Relaxed structures: InGa3N4

In InGa3N4, every In atom was replaced by Al or Y. Each began in the structure of InGa3N4, and the atoms and the lattice relaxed within its symmetry.

InGa3N4 (Pmm2), relaxed in BEEF-vdW (VASP):
{"group": "Pmm2", "cell": {"a": 3.306, "b": 6.649, "c": 4.69}, "sites": [["Ga", "1d", 0.5, 0.5, 0.4968], ["Ga", "2g", 0, 0.2596, 0.9997], ["In", "1c", 0.5, 0, 0.4991], ["N", "1a", 0, 0, 0.7931], ["N", "1b", 0, 0.5, 0.7398], ["N", "2h", 0.5, 0.2681, 0.2358]]}

InGa3N4 (Pmm2), relaxed in LDA (CP2K):
{"group": "Pmm2", "cell": {"a": 3.239, "b": 6.517, "c": 4.6}, "sites": [["Ga", "1d", 0.5, 0.5, 0.4979], ["Ga", "2g", 0, 0.2598, 0.9997], ["In", "1c", 0.5, 0, 0.4981], ["N", "1a", 0, 0, 0.7932], ["N", "1b", 0, 0.5, 0.7399], ["N", "2h", 0.5, 0.2684, 0.2358]]}

AlGa3N4 (Pmm2), relaxed in BEEF-vdW (VASP):
{"group": "Pmm2", "cell": {"a": 3.199, "b": 6.4, "c": 4.52}, "sites": [["Al", "1c", 0.5, 0, 0.5006], ["Ga", "1d", 0.5, 0.5, 0.4994], ["Ga", "2g", 0, 0.2466, 0], ["N", "1a", 0, 0, 0.734], ["N", "1b", 0, 0.5, 0.7533], ["N", "2h", 0.5, 0.2426, 0.2563]]}

AlGa3N4 (Pmm2), relaxed in LDA (CP2K):
{"group": "Pmm2", "cell": {"a": 3.142, "b": 6.284, "c": 4.438}, "sites": [["Al", "1c", 0.5, 0, 0.5006], ["Ga", "1d", 0.5, 0.5, 0.4994], ["Ga", "2g", 0, 0.2467, 0], ["N", "1a", 0, 0, 0.7354], ["N", "1b", 0, 0.5, 0.7532], ["N", "2h", 0.5, 0.2433, 0.2557]]}

YGa3N4 (Pmm2), relaxed in BEEF-vdW (VASP):
{"group": "Pmm2", "cell": {"a": 3.356, "b": 6.837, "c": 4.66}, "sites": [["Ga", "1d", 0.5, 0.5, 0.4908], ["Ga", "2g", 0, 0.2657, 0.0008], ["N", "1a", 0, 0, 0.8074], ["N", "1b", 0, 0.5, 0.7342], ["N", "2h", 0.5, 0.274, 0.2331], ["Y", "1c", 0.5, 0, 0.4997]]}

YGa3N4 (Pmm2), relaxed in HSE06 (our DFT code):
{"group": "Pmm2", "cell": {"a": 3.312, "b": 6.77, "c": 4.58}, "sites": [["Ga", "1d", 0.5, 0.5, 0.4915], ["Ga", "2g", 0, 0.2669, 0.0006], ["N", "1a", 0, 0, 0.8119], ["N", "1b", 0, 0.5, 0.7341], ["N", "2h", 0.5, 0.2758, 0.2319], ["Y", "1c", 0.5, 0, 0.4976]]}

YGa3N4 (Pmm2), relaxed in LDA (CP2K):
{"group": "Pmm2", "cell": {"a": 3.288, "b": 6.723, "c": 4.551}, "sites": [["Ga", "1d", 0.5, 0.5, 0.493], ["Ga", "2g", 0, 0.2659, 0.0004], ["N", "1a", 0, 0, 0.8094], ["N", "1b", 0, 0.5, 0.7349], ["N", "2h", 0.5, 0.2753, 0.2326], ["Y", "1c", 0.5, 0, 0.4968]]}

YGa3N4 (Pmm2), held on the lattice of InGa3N4, relaxed in r2SCAN (our DFT code):
{"group": "Pmm2", "cell": {"a": 3.256, "b": 6.553, "c": 4.622}, "sites": [["Ga", "1d", 0.5, 0.5, 0.493], ["Ga", "2g", 0, 0.2661, 0.001], ["N", "1a", 0, 0, 0.8127], ["N", "1b", 0, 0.5, 0.7326], ["N", "2h", 0.5, 0.2759, 0.2295], ["Y", "1c", 0.5, 0, 0.5008]]}

YGa3N4 (Pmm2), held on the lattice of InGa3N4, relaxed in PBEsol (our DFT code):
{"group": "Pmm2", "cell": {"a": 3.254, "b": 6.547, "c": 4.62}, "sites": [["Ga", "1d", 0.5, 0.5, 0.4936], ["Ga", "2g", 0, 0.2657, 0.001], ["N", "1a", 0, 0, 0.8104], ["N", "1b", 0, 0.5, 0.733], ["N", "2h", 0.5, 0.2751, 0.2301], ["Y", "1c", 0.5, 0, 0.5008]]}

YGa3N4 (Pmm2), held on the lattice of InGa3N4, relaxed in BEEF-vdW (VASP):
{"group": "Pmm2", "cell": {"a": 3.306, "b": 6.649, "c": 4.69}, "sites": [["Ga", "1d", 0.5, 0.5, 0.4922], ["Ga", "2g", 0, 0.265, 0.0011], ["N", "1a", 0, 0, 0.8072], ["N", "1b", 0, 0.5, 0.7335], ["N", "2h", 0.5, 0.2737, 0.2314], ["Y", "1c", 0.5, 0, 0.5021]]}

YGa3N4 (Pmm2), held on the lattice of InGa3N4, relaxed in HSE06 (our DFT code):
{"group": "Pmm2", "cell": {"a": 3.255, "b": 6.546, "c": 4.618}, "sites": [["Ga", "1d", 0.5, 0.5, 0.493], ["Ga", "2g", 0, 0.266, 0.001], ["N", "1a", 0, 0, 0.8109], ["N", "1b", 0, 0.5, 0.7329], ["N", "2h", 0.5, 0.2752, 0.2301], ["Y", "1c", 0.5, 0, 0.5011]]}

YGa3N4 (Pmm2), held on the lattice of InGa3N4, relaxed in LDA (CP2K):
{"group": "Pmm2", "cell": {"a": 3.239, "b": 6.517, "c": 4.601}, "sites": [["Ga", "1d", 0.5, 0.5, 0.4944], ["Ga", "2g", 0, 0.2653, 0.0009], ["N", "1a", 0, 0, 0.8083], ["N", "1b", 0, 0.5, 0.7338], ["N", "2h", 0.5, 0.2748, 0.2307], ["Y", "1c", 0.5, 0, 0.5004]]}
